Relaxed structures from a DFT study of C on Zr's site in ZrO2 (Pca21)

They can include metastable forms and reference structures, such as a clean host or a free molecule. Learned potentials proposed many of the starting structures, and made any amorphous part.

A periodic cell (CO64Zr31, charge +2), relaxed in r2SCAN:
96
Lattice="10.5722 0 0 5.2861 -10.1442 0 5.2861 0 -10.1948" pbc="T T T"
Zr 18.574 -6.309 -10.108
Zr 13.344 -6.041 -10.054
C 10.214 -8.461 -9.384
O 20.156 -9.568 -9.069
O 12.103 -0.146 -8.953
O 14.697 -10.001 -8.948
O 17.261 -5.27 -8.909
O 9.346 -4.885 -8.916
O 14.632 -4.832 -8.897
O 11.969 -5.208 -8.814
O 6.837 -0.286 -8.838
O 11.119 -8.016 -8.513
O 11.357 -2.82 -8.473
O 16.539 -7.925 -8.434
O 13.858 -7.235 -8.359
O 6.008 -2.9 -8.376
O 8.711 -2.241 -8.393
O 13.984 -2.03 -8.383
O 8.561 -7.156 -8.213
Zr 13.102 -9.027 -7.676
Zr 7.765 -3.863 -7.658
Zr 10.427 -1.216 -7.653
Zr 5.244 -1.147 -7.714
Zr 18.285 -8.896 -7.597
Zr 15.671 -6.269 -7.608
Zr 13.084 -3.762 -7.604
Zr 10.389 -6.12 -7.545
O 9.18 -9.93 -6.478
O 14.433 -9.952 -6.39
O 6.486 -5.26 -6.364
O 9.154 -4.854 -6.361
O 14.4 -4.886 -6.359
O 6.523 -0.158 -6.354
O 11.781 -0.148 -6.411
O 11.775 -5.17 -6.305
O 12.467 -7.892 -5.951
O 12.492 -2.811 -5.866
O 4.609 -2.189 -5.901
O 9.891 -2.18 -5.854
O 7.192 -7.958 -5.803
O 15.151 -7.263 -5.801
O 9.876 -7.245 -5.845
O 7.231 -2.875 -5.844
Zr 13.426 -1.155 -5.185
Zr 16.009 -8.985 -5.082
Zr 10.767 -8.932 -5.125
Zr 8.109 -6.273 -5.114
Zr 13.371 -6.266 -5.094
Zr 5.45 -3.869 -5.129
Zr 8.123 -1.207 -5.092
Zr 10.751 -3.807 -5.013
O 9.373 -9.994 -3.894
O 12.017 -0.213 -3.911
O 14.671 -9.985 -3.841
O 6.732 -5.305 -3.807
O 12.039 -5.261 -3.78
O 9.381 -4.92 -3.835
O 14.683 -4.902 -3.823
O 6.732 -0.206 -3.833
O 8.719 -7.325 -3.376
O 3.392 -2.251 -3.379
O 11.335 -7.948 -3.332
O 14.005 -7.319 -3.267
O 6.054 -2.932 -3.301
O 8.711 -2.276 -3.343
O 6.068 -8.001 -3.185
O 11.333 -2.899 -3.202
Zr 7.853 -9.087 -2.651
Zr 5.186 -6.264 -2.65
Zr 13.094 -9.019 -2.57
Zr 10.431 -6.263 -2.638
Zr 7.821 -3.901 -2.587
Zr 5.141 -1.243 -2.618
Zr 13.109 -3.899 -2.512
Zr 10.485 -1.112 -2.462
O 1.44 -0.262 -1.365
O 9.023 -0.009 -1.39
O 9.272 -10.046 -1.33
O 3.87 -5.183 -1.256
O 9.173 -4.935 -1.273
O 6.511 -0.313 -1.283
O 6.475 -5.403 -1.202
O 11.749 -5.363 -1.236
O 4.541 -2.345 -0.866
O 12.437 -7.968 -0.759
O 8.158 -7.854 -0.835
O 9.589 -7.47 -0.782
O 1.995 -2.988 -0.684
O 7.259 -2.993 -0.743
O 9.912 -2.216 -0.707
O 4.654 -7.741 -0.191
Zr 8.099 -1.271 -0.087
Zr 10.821 -9.133 -0.016
Zr 5.413 -3.925 -0.016
Zr 10.772 -3.906 -0.027
Zr 2.798 -1.174 -0.043

A periodic cell (CO64Zr31, charge +2), relaxed in r2SCAN:
96
Lattice="10.5722 0 0 5.2861 -10.1442 0 5.2861 0 -10.1948" pbc="T T T"
Zr 13.372 -6.188 -10.173
Zr 18.471 -6.2 -10.116
C 10.9 -9.057 -9.174
O 11.915 -10.057 -9
O 20.267 -9.683 -8.99
O 12.119 -0.08 -8.955
O 14.682 -9.939 -8.935
O 11.918 -5.281 -8.898
O 17.209 -5.195 -8.882
O 9.287 -4.797 -8.916
O 14.567 -4.839 -8.928
O 11.281 -2.836 -8.482
O 16.585 -7.848 -8.436
O 8.678 -7.202 -8.44
O 5.987 -2.819 -8.403
O 13.92 -2.071 -8.38
O 13.877 -7.205 -8.336
O 8.569 -2.075 -8.344
O 11.2 -8.107 -8.198
Zr 18.345 -8.867 -7.654
Zr 13.013 -3.826 -7.652
Zr 10.434 -1.173 -7.666
Zr 13.167 -8.919 -7.581
Zr 10.344 -6.159 -7.612
Zr 15.662 -6.206 -7.616
Zr 7.754 -3.804 -7.64
Zr 5.125 -1.204 -7.617
O 9.134 -9.931 -6.432
O 14.472 -9.937 -6.369
O 6.478 -5.217 -6.368
O 11.76 -5.207 -6.352
O 9.125 -4.879 -6.379
O 14.393 -4.84 -6.371
O 6.541 -0.177 -6.409
O 11.781 -0.135 -6.42
O 7.191 -7.91 -5.876
O 12.468 -2.826 -5.882
O 9.855 -2.197 -5.891
O 12.515 -7.934 -5.807
O 9.838 -7.251 -5.84
O 15.135 -7.226 -5.817
O 7.194 -2.855 -5.832
O 4.568 -2.152 -5.847
Zr 10.735 -8.955 -5.133
Zr 16.011 -8.946 -5.107
Zr 8.084 -6.257 -5.093
Zr 13.347 -6.218 -5.082
Zr 5.428 -3.849 -5.118
Zr 8.107 -1.179 -5.111
Zr 13.352 -1.147 -5.143
Zr 10.723 -3.839 -5.045
O 9.322 -9.95 -3.86
O 14.631 -9.946 -3.86
O 6.69 -0.205 -3.851
O 11.975 -0.146 -3.9
O 6.687 -5.25 -3.84
O 12.001 -5.246 -3.79
O 9.347 -4.915 -3.829
O 14.631 -4.851 -3.828
O 8.674 -2.248 -3.361
O 11.258 -7.959 -3.3
O 8.589 -7.281 -3.261
O 13.969 -7.269 -3.263
O 5.99 -2.892 -3.283
O 3.334 -2.205 -3.336
O 5.998 -7.961 -3.242
O 11.3 -2.878 -3.242
Zr 5.156 -6.214 -2.7
Zr 7.729 -9.052 -2.558
Zr 13.056 -8.981 -2.587
Zr 10.361 -6.291 -2.564
Zr 7.776 -3.87 -2.591
Zr 5.103 -1.179 -2.605
Zr 13.039 -3.866 -2.52
Zr 10.402 -1.114 -2.497
O 14.268 -10.118 -1.397
O 1.44 -0.459 -1.421
O 9.188 -9.939 -1.284
O 6.476 -5.372 -1.262
O 9.107 -4.878 -1.275
O 6.436 -0.205 -1.281
O 11.705 -5.288 -1.248
O 3.88 -5.211 -1.247
O 12.569 -7.927 -0.759
O 7.187 -2.913 -0.768
O 4.492 -2.284 -0.824
O 9.725 -7.303 -0.729
O 9.847 -2.204 -0.738
O 1.987 -3.011 -0.647
O 7.087 -8.089 -0.535
O 5.674 -8.417 -0.266
Zr 2.814 -1.177 -0.072
Zr 8.052 -1.212 -0.087
Zr 10.755 -8.956 -0.031
Zr 5.413 -3.931 -0.046
Zr 10.695 -3.864 -0.028

A periodic cell (CO64Zr31, charge +1, atomic moments summing to 0.9 μB), relaxed in r2SCAN:
96
Lattice="10.5722 0 0 5.2861 -10.1442 0 5.2861 0 -10.1948" pbc="T T T"
Zr 18.563 -6.304 -10.107
Zr 13.365 -6.165 -10.142
C 10.194 -8.459 -9.344
O 20.124 -9.567 -9.05
O 14.68 -10.001 -8.94
O 11.967 -5.252 -8.857
O 17.245 -5.276 -8.906
O 9.334 -4.876 -8.916
O 14.616 -4.85 -8.894
O 12.073 -0.138 -8.945
O 6.807 -0.305 -8.824
O 11.092 -8.041 -8.463
O 11.341 -2.843 -8.47
O 16.522 -7.927 -8.394
O 13.847 -7.263 -8.353
O 5.983 -2.911 -8.354
O 8.697 -2.239 -8.369
O 13.963 -2.041 -8.388
O 8.545 -7.147 -8.191
Zr 13.074 -9.035 -7.677
Zr 7.746 -3.871 -7.657
Zr 5.213 -1.158 -7.699
Zr 10.424 -1.212 -7.66
Zr 18.261 -8.899 -7.598
Zr 15.649 -6.256 -7.619
Zr 10.379 -6.118 -7.559
Zr 13.071 -3.803 -7.636
O 9.151 -9.935 -6.461
O 14.416 -9.959 -6.393
O 6.474 -5.259 -6.363
O 9.148 -4.852 -6.36
O 14.387 -4.884 -6.353
O 11.764 -0.152 -6.4
O 11.767 -5.176 -6.326
O 6.498 -0.162 -6.343
O 12.458 -7.904 -5.931
O 12.49 -2.821 -5.873
O 4.597 -2.179 -5.882
O 7.182 -7.958 -5.794
O 15.133 -7.255 -5.796
O 9.87 -7.241 -5.832
O 7.221 -2.878 -5.842
O 9.884 -2.175 -5.842
Zr 13.396 -1.158 -5.155
Zr 15.993 -8.979 -5.081
Zr 10.736 -8.943 -5.107
Zr 8.103 -6.276 -5.104
Zr 13.353 -6.271 -5.084
Zr 5.436 -3.864 -5.127
Zr 8.101 -1.203 -5.091
Zr 10.743 -3.818 -5.015
O 9.355 -9.992 -3.868
O 11.984 -0.198 -3.895
O 14.638 -9.972 -3.844
O 6.714 -5.292 -3.82
O 12.025 -5.257 -3.785
O 9.364 -4.918 -3.828
O 14.668 -4.89 -3.818
O 6.715 -0.206 -3.824
O 3.361 -2.244 -3.354
O 11.311 -7.952 -3.318
O 8.675 -7.319 -3.342
O 13.974 -7.301 -3.257
O 6.023 -2.91 -3.306
O 8.688 -2.267 -3.344
O 6.008 -7.992 -3.214
O 11.314 -2.901 -3.205
Zr 5.173 -6.247 -2.658
Zr 7.782 -9.055 -2.587
Zr 13.068 -9.007 -2.556
Zr 10.401 -6.282 -2.586
Zr 7.793 -3.897 -2.586
Zr 5.116 -1.222 -2.597
Zr 13.079 -3.903 -2.499
Zr 10.442 -1.129 -2.47
O 1.406 -0.358 -1.37
O 8.999 -0.008 -1.39
O 9.216 -9.995 -1.296
O 3.867 -5.18 -1.253
O 9.139 -4.898 -1.276
O 6.457 -0.251 -1.276
O 6.471 -5.345 -1.244
O 11.75 -5.334 -1.243
O 7.558 -7.937 -0.792
O 7.215 -2.931 -0.767
O 4.52 -2.326 -0.844
O 12.501 -7.976 -0.729
O 9.792 -7.311 -0.73
O 1.986 -3.005 -0.653
O 9.882 -2.222 -0.7
O 4.645 -7.721 -0.144
Zr 8.062 -1.239 -0.078
Zr 10.753 -9.034 -0.021
Zr 5.42 -3.929 -0.023
Zr 10.735 -3.912 -0.018
Zr 2.773 -1.175 -0.034

A periodic cell (CO64Zr31, charge +1, atomic moments summing to 0.9 μB), relaxed in r2SCAN:
96
Lattice="10.5722 0 0 5.2861 -10.1442 0 5.2861 0 -10.1948" pbc="T T T"
Zr 13.441 -6.163 -10.152
Zr 10.752 -3.934 -10.178
Zr 16.007 -3.83 -10.156
Zr 15.994 -8.913 -10.145
Zr 18.584 -6.248 -10.075
Zr 13.351 -1.177 -10.136
Zr 8.128 -1.269 -10.024
O 14.723 -10.012 -8.913
O 19.83 -10.004 -8.901
O 17.283 -5.241 -8.868
O 14.65 -4.926 -8.886
O 9.335 -4.847 -8.881
O 6.793 -0.194 -8.913
O 11.98 -0.185 -8.887
O 11.987 -5.344 -8.848
O 16.669 -7.883 -8.423
O 8.767 -7.259 -8.383
O 13.976 -7.342 -8.448
O 11.337 -2.895 -8.4
O 6.079 -2.826 -8.392
O 14.015 -2.287 -8.395
O 8.736 -2.212 -8.294
Zr 13.137 -9.052 -7.67
Zr 18.428 -8.987 -7.7
Zr 5.149 -1.072 -7.748
O 11.28 -8.062 -7.607
Zr 15.709 -6.274 -7.591
Zr 7.763 -3.872 -7.588
Zr 13.066 -3.879 -7.608
Zr 10.504 -1.201 -7.602
Zr 10.374 -6.171 -7.511
O 14.506 -9.954 -6.383
O 9.216 -9.914 -6.357
O 6.586 -0.24 -6.363
O 6.495 -5.233 -6.342
O 11.805 -5.23 -6.274
O 9.148 -4.867 -6.319
O 14.44 -4.877 -6.339
O 11.871 -0.171 -6.344
O 7.258 -7.927 -5.863
O 4.595 -2.152 -5.858
O 12.581 -7.956 -5.823
O 15.154 -7.262 -5.822
O 7.256 -2.884 -5.781
O 12.513 -2.843 -5.838
O 9.909 -2.169 -5.793
O 9.861 -7.17 -5.657
Zr 10.774 -8.94 -5.167
Zr 16.077 -8.945 -5.099
Zr 5.46 -3.804 -5.101
Zr 13.422 -1.178 -5.105
Zr 8.112 -1.148 -5.101
Zr 8.071 -6.262 -5.048
Zr 13.401 -6.193 -5.045
Zr 10.745 -3.833 -5.003
O 9.378 -9.912 -3.815
O 14.661 -9.909 -3.849
O 6.71 -5.205 -3.792
O 9.372 -4.871 -3.769
O 14.662 -4.84 -3.804
O 6.716 -0.17 -3.816
O 12.025 -0.197 -3.755
O 12.046 -5.218 -3.746
O 6.109 -7.861 -3.372
O 11.298 -7.899 -3.324
O 13.989 -7.252 -3.281
O 6.019 -2.844 -3.261
O 3.373 -2.208 -3.319
O 8.691 -2.219 -3.329
O 8.635 -7.215 -3.212
O 11.309 -2.856 -3.218
Zr 7.866 -8.968 -2.643
Zr 13.026 -8.935 -2.551
Zr 5.166 -6.211 -2.642
Zr 10.438 -6.236 -2.547
Zr 7.779 -3.856 -2.535
Zr 13.067 -3.855 -2.486
Zr 5.098 -1.187 -2.526
Zr 10.299 -1.143 -2.514
O 8.8 -0.097 -1.446
O 8.901 -10.076 -1.255
O 6.049 -9.691 -1.331
O 6.518 -5.327 -1.239
O 11.761 -5.222 -1.198
O 3.872 -5.117 -1.228
O 9.158 -4.839 -1.223
O 6.285 -0.098 -1.237
C 5.926 -8.473 -0.883
O 4.881 -7.77 -0.867
O 9.774 -7.311 -0.787
O 4.547 -2.319 -0.762
O 12.542 -7.908 -0.73
O 7.219 -2.904 -0.725
O 1.914 -2.812 -0.745
O 9.914 -2.151 -0.708
O 7.112 -7.955 -0.623

A periodic cell (CO128Zr63), relaxed in r2SCAN:
192
Lattice="0 10.1442 10.1948 0 10.1442 -10.1948 -10.5722 10.1442 0" pbc="T T T"
O -1.338 10.305 -8.869
O -3.863 15.045 -8.913
O -6.493 15.394 -8.922
O -9.08 20.052 -8.834
O -7.184 18.077 -8.354
O -1.945 13.089 -8.302
Zr -0.165 9.036 -7.73
Zr -2.777 11.298 -7.695
Zr -8.093 16.413 -7.657
Zr -5.454 14.03 -7.642
O -4.079 15.039 -6.369
O -6.719 15.401 -6.363
O -9.359 20.14 -6.359
O -1.408 10.361 -6.347
O -8.734 22.572 -6.014
O -0.725 13.034 -5.851
O -0.703 7.976 -5.832
O -3.359 12.33 -5.811
O -5.997 13.026 -5.812
O -8.628 17.407 -5.807
O -3.364 17.42 -5.836
O -5.991 18.114 -5.81
Zr -2.465 8.957 -5.112
Zr -5.103 11.325 -5.116
Zr -7.765 14.021 -5.094
Zr -2.506 14.021 -5.097
Zr -10.417 16.434 -5.13
Zr -5.131 16.407 -5.099
Zr -7.774 19.11 -5.109
Zr -10.42 21.475 -5.107
O -1.2 5.279 -3.815
O -3.863 9.956 -3.831
O -6.519 10.339 -3.826
O -1.216 10.328 -3.814
O -9.154 15.03 -3.821
O -3.864 15.034 -3.82
O -6.51 15.401 -3.819
O -1.213 15.382 -3.818
O -9.146 20.116 -3.828
O -3.857 20.091 -3.827
O -6.5 20.479 -3.834
O -9.134 25.193 -3.806
O -1.934 7.942 -3.275
O -4.579 12.333 -3.275
O -1.93 13.012 -3.287
O -9.856 17.404 -3.274
O -4.586 17.406 -3.27
O -7.227 18.108 -3.272
O -1.906 18.057 -3.347
O -9.844 22.505 -3.32
O -7.222 23.159 -3.317
O -7.241 13.031 -3.224
Zr -0.106 3.916 -2.626
Zr -5.446 8.96 -2.557
Zr -0.167 8.955 -2.563
Zr -8.112 11.239 -2.591
Zr -2.804 11.324 -2.559
Zr -5.452 14.029 -2.561
Zr -0.157 14.041 -2.55
Zr -8.084 16.415 -2.568
Zr -2.792 16.415 -2.556
Zr -5.442 19.116 -2.555
Zr -8.09 21.478 -2.558
Zr -2.787 6.239 -2.522
O -1.544 20.344 -1.387
O -4.054 9.945 -1.277
O -1.426 10.316 -1.277
O -6.671 10.407 -1.267
O -9.308 14.988 -1.261
O -4.061 15.016 -1.265
O -1.427 15.402 -1.27
O -6.657 15.471 -1.275
O -9.368 20.096 -1.282
O -4.123 20.153 -1.283
O -6.737 20.478 -1.283
O -9.358 25.164 -1.263
O -1.398 5.106 -1.247
O -0.722 7.905 -0.754
O -5.994 23.167 -0.755
O -3.335 7.238 -0.713
O -5.99 7.974 -0.746
O -3.372 12.341 -0.735
O -6.061 13.036 -0.722
O -0.723 13.011 -0.746
O -8.634 17.39 -0.729
O -3.347 17.429 -0.749
O -5.993 18.125 -0.714
O -0.688 18.088 -0.713
O -8.643 22.483 -0.739
O -3.271 22.486 -0.707
O -8.599 27.501 -0.671
O -0.429 2.78 -0.527
O -8.837 12.357 -0.526
Zr -5.148 6.271 -0.017
Zr -7.811 9.007 -0.014
Zr -2.484 8.959 -0.014
Zr -5.114 11.326 -0.018
Zr -2.479 14.04 -0.003
Zr -7.643 14.174 0.04
Zr -10.391 16.391 -0.006
Zr -5.065 16.445 -0.018
Zr -7.771 19.109 -0.017
Zr -2.447 19.166 0.009
Zr -10.413 21.475 -0.015
Zr -5.139 21.479 -0.009
Zr -7.769 24.185 -0.009
Zr -10.402 26.554 0.017
Zr -2.532 3.882 0.086
C -9.97 12.53 0.11
O -1.215 5.293 1.298
O -3.859 9.963 1.263
O -6.48 10.328 1.27
O -1.221 10.332 1.256
O -9.143 15.039 1.308
O -3.855 15.031 1.286
O -6.495 15.43 1.279
O -1.207 15.377 1.282
O -9.151 20.107 1.255
O -3.922 20.092 1.259
O -6.522 20.49 1.259
O -9.136 25.157 1.289
O -9.932 12.45 1.404
O -4.569 7.269 1.809
O -1.939 7.97 1.814
O -4.583 12.342 1.823
O -7.227 13.028 1.793
O -1.931 13.016 1.824
O -9.864 17.422 1.794
O -4.575 17.405 1.831
O -1.907 18.046 1.808
O -7.229 18.114 1.826
O -9.866 22.476 1.817
O -4.555 22.505 1.79
O -7.211 23.166 1.813
O -9.86 27.544 1.842
Zr -5.447 8.951 2.539
Zr -0.162 8.976 2.52
Zr -8.054 11.271 2.507
Zr -2.808 11.33 2.535
Zr -2.792 16.404 2.549
Zr -5.442 19.115 2.521
Zr -8.092 21.473 2.525
Zr -0.212 3.988 2.622
Zr -2.819 6.292 2.552
Zr -5.446 14.027 2.564
Zr -0.153 14.033 2.551
Zr -8.106 16.438 2.574
O -1.443 5.273 3.835
O -4.072 9.973 3.819
O -6.726 10.338 3.807
O -1.416 10.345 3.801
O -6.738 15.397 3.826
O -1.433 15.399 3.836
O -9.346 20.108 3.787
O -4.044 20.095 3.806
O -6.691 20.485 3.809
O -9.361 25.179 3.835
O -4.085 15.02 3.851
O -9.396 15.099 3.859
O -0.708 7.962 4.328
O -3.345 12.344 4.375
O -6.022 13.011 4.362
O -0.703 13.042 4.397
O -8.644 17.437 4.373
O -3.345 17.402 4.382
O -5.985 18.096 4.36
O -8.633 22.484 4.355
Zr -2.463 8.968 5.089
Zr -5.115 11.334 5.097
Zr -7.793 14.038 5.082
Zr -2.476 14.032 5.114
Zr -5.119 16.409 5.107
Zr -7.748 19.117 5.068
Zr -10.408 21.466 5.064
Zr -10.426 16.462 5.16
O -1.208 10.349 6.335
O -9.147 20.127 6.295
O -3.838 15.036 6.395
O -6.494 15.401 6.369
O -4.567 12.35 6.903
O -4.56 17.399 6.941
O -7.205 18.103 6.897
O -9.838 22.478 6.929
O -1.883 13.04 6.977
O -9.854 17.429 6.953
Zr -2.783 11.307 7.635
Zr -5.444 14.038 7.631
Zr -0.151 9.033 7.721
Zr -8.092 16.424 7.661
O -9.169 19.974 8.804
O -4.082 15.029 8.938
O -6.71 15.399 8.918

A periodic cell (CO128Zr63, charge +2), relaxed in r2SCAN:
192
Lattice="0 10.1442 10.1948 0 10.1442 -10.1948 -10.5722 10.1442 0" pbc="T T T"
O -0.078 10.067 -9.072
O -3.853 15.041 -8.918
O -6.497 15.398 -8.931
O -9.198 20.04 -8.889
O -1.89 13.022 -8.366
O -7.249 18.11 -8.392
Zr -8.076 16.369 -7.7
Zr -5.467 14.055 -7.64
Zr -2.838 11.45 -7.52
Zr -10.568 18.888 -7.474
O -1.417 10.291 -6.499
O -4.083 15.043 -6.365
O -6.73 15.415 -6.36
O -9.323 20.191 -6.363
O -8.754 17.522 -5.963
O -8.738 22.608 -6.033
O -0.77 12.998 -5.904
O -6.027 18.102 -5.85
O -3.405 12.359 -5.766
O -6.01 13.035 -5.82
O -3.377 17.425 -5.845
O -0.759 7.925 -5.707
Zr -2.511 8.974 -5.126
Zr -5.178 11.334 -5.076
Zr -7.766 14.007 -5.095
Zr -2.495 14.07 -5.088
Zr -10.399 16.361 -5.098
Zr -5.139 16.416 -5.097
Zr -7.761 19.12 -5.118
Zr -10.426 21.485 -5.125
O -1.235 10.334 -3.885
O -1.203 5.266 -3.808
O -3.883 9.959 -3.829
O -6.537 10.323 -3.824
O -9.153 15.026 -3.824
O -3.865 15.03 -3.82
O -6.51 15.388 -3.818
O -1.209 15.369 -3.835
O -9.153 20.103 -3.843
O -3.847 20.085 -3.82
O -6.497 20.469 -3.842
O -9.131 25.185 -3.823
O -1.894 18.041 -3.372
O -9.838 22.491 -3.358
O -1.963 7.963 -3.262
O -4.598 12.321 -3.252
O -1.93 13.004 -3.31
O -9.843 17.392 -3.284
O -4.574 17.404 -3.283
O -7.216 18.085 -3.323
O -7.209 23.145 -3.321
O -7.236 13.009 -3.241
Zr -0.106 3.899 -2.619
Zr -5.431 8.954 -2.579
Zr -0.173 8.952 -2.594
Zr -8.123 11.233 -2.586
Zr -2.808 11.323 -2.565
Zr -5.459 14.023 -2.555
Zr -0.154 14.008 -2.566
Zr -8.075 16.417 -2.559
Zr -2.775 16.399 -2.584
Zr -5.433 19.115 -2.561
Zr -8.079 21.454 -2.565
Zr -2.782 6.243 -2.528
O -1.387 5.107 -1.252
O -4.05 9.932 -1.283
O -1.417 10.313 -1.311
O -6.654 10.383 -1.29
O -9.301 14.982 -1.261
O -4.063 15.013 -1.267
O -1.43 15.356 -1.294
O -6.658 15.457 -1.275
O -9.36 20.075 -1.295
O -4.11 20.107 -1.256
O -1.538 20.307 -1.311
O -6.719 20.471 -1.283
O -9.338 25.12 -1.297
O -0.723 7.902 -0.776
O -5.992 7.951 -0.772
O -0.72 12.992 -0.754
O -3.342 17.414 -0.787
O -0.711 17.981 -0.794
O -5.99 18.092 -0.754
O -8.636 22.463 -0.758
O -3.34 7.23 -0.715
O -3.379 12.329 -0.741
O -6.076 13.026 -0.72
O -8.618 17.39 -0.732
O -3.252 22.495 -0.73
O -5.959 23.142 -0.749
O -8.596 27.461 -0.701
O -0.408 2.771 -0.534
O -8.816 12.336 -0.546
Zr -7.756 8.938 -0.105
Zr -5.13 6.248 -0.031
Zr -2.481 8.959 -0.034
Zr -5.122 11.315 -0.029
Zr -2.482 14.023 -0.005
Zr -7.646 14.178 0.037
Zr -10.383 16.405 -0.011
Zr -5.079 16.42 -0.033
Zr -2.433 19.018 -0.024
Zr -7.739 19.103 -0.016
Zr -10.4 21.458 -0.026
Zr -5.063 21.479 0.005
Zr -7.749 24.148 -0.033
Zr -10.392 26.475 -0.045
Zr -2.519 3.892 0.064
C -9.94 12.535 0.095
O -6.569 10.335 1.249
O -1.225 10.325 1.24
O -9.108 20.113 1.248
O -1.208 5.282 1.293
O -3.889 9.955 1.253
O -9.126 15.06 1.306
O -3.843 15.055 1.286
O -6.471 15.431 1.275
O -1.212 15.389 1.268
O -3.605 20.222 1.286
O -6.403 20.451 1.267
O -9.128 25.096 1.261
O -9.869 12.498 1.392
O -4.489 17.485 1.739
O -4.601 7.267 1.805
O -1.944 7.969 1.796
O -4.591 12.34 1.805
O -1.933 13.018 1.826
O -7.219 13.054 1.813
O -9.853 17.438 1.785
O -7.19 18.104 1.821
O -1.84 18.153 1.84
O -9.871 22.456 1.82
O -4.56 22.535 1.823
O -7.202 23.154 1.804
O -9.852 27.425 1.776
Zr -2.827 6.308 2.546
Zr -5.474 8.959 2.52
Zr -0.16 8.981 2.513
Zr -2.817 11.321 2.524
Zr -8.037 11.353 2.535
Zr -0.15 14.018 2.539
Zr -2.772 16.422 2.534
Zr -8.082 21.473 2.53
Zr -0.191 4.007 2.609
Zr -5.418 14.033 2.568
Zr -8.094 16.449 2.57
Zr -5.407 19.1 2.556
O -1.443 5.273 3.82
O -4.085 9.969 3.811
O -6.725 10.367 3.799
O -1.425 10.353 3.805
O -4.059 15.05 3.83
O -6.723 15.401 3.821
O -1.419 15.413 3.832
O -9.358 20.104 3.787
O -4.101 20.142 3.841
O -6.716 20.48 3.818
O -9.335 25.178 3.823
O -9.397 15.102 3.853
O -0.717 7.961 4.305
O -3.376 17.44 4.322
O -5.994 18.088 4.338
O -3.348 12.353 4.354
O -6.01 13.016 4.358
O -0.691 13.055 4.402
O -8.646 17.434 4.363
O -8.639 22.475 4.352
Zr -2.467 8.965 5.085
Zr -5.1 11.338 5.101
Zr -2.469 14.024 5.108
Zr -7.774 14.053 5.087
Zr -5.118 16.403 5.101
Zr -7.768 19.112 5.067
Zr -10.415 21.461 5.064
Zr -10.421 16.476 5.15
O -9.153 20.125 6.298
O -1.203 10.337 6.364
O -3.834 15.032 6.381
O -6.486 15.389 6.363
O -4.543 12.331 6.907
O -9.835 17.425 6.934
O -4.552 17.395 6.914
O -7.193 18.088 6.886
O -9.831 22.471 6.929
O -1.874 13.021 6.974
Zr -5.426 14.017 7.627
Zr -8.074 16.398 7.634
Zr -0.147 9.008 7.723
Zr -2.761 11.284 7.657
O -9.153 19.936 8.811
O -4.064 15.02 8.928
O -6.691 15.378 8.907
